Relaxed structures: Ni2GeSi

In Ni2GeSi, every Ni atom was replaced by Co, Pd or Pt. Each began in the structure of Ni2GeSi, and the atoms and the lattice relaxed within its symmetry.

Co2GeSi (P21/m), spin-polarized, relaxed in PBE (GPAW):
{"group": "P2_1/m", "cell": {"a": 5.393, "b": 3.039, "c": 6.103, "beta": 90.2}, "sites": [["Co", "2e", 0.006, 0.25, 0.8114], ["Co", "2e", 0.5, 0.75, 0.2904], ["Ge", "2e", 0.196, 0.25, 0.4356], ["Si", "2e", 0.3122, 0.75, 0.9396]]}

Pd2GeSi (P21/m), relaxed in PBE (GPAW):
{"group": "P2_1/m", "cell": {"a": 5.722, "b": 3.519, "c": 6.301, "beta": 90.02}, "sites": [["Ge", "2e", 0.1824, 0.25, 0.4225], ["Pd", "2e", 0.0075, 0.25, 0.8188], ["Pd", "2e", 0.4993, 0.25, 0.7038], ["Si", "2e", 0.3167, 0.75, 0.9279]]}
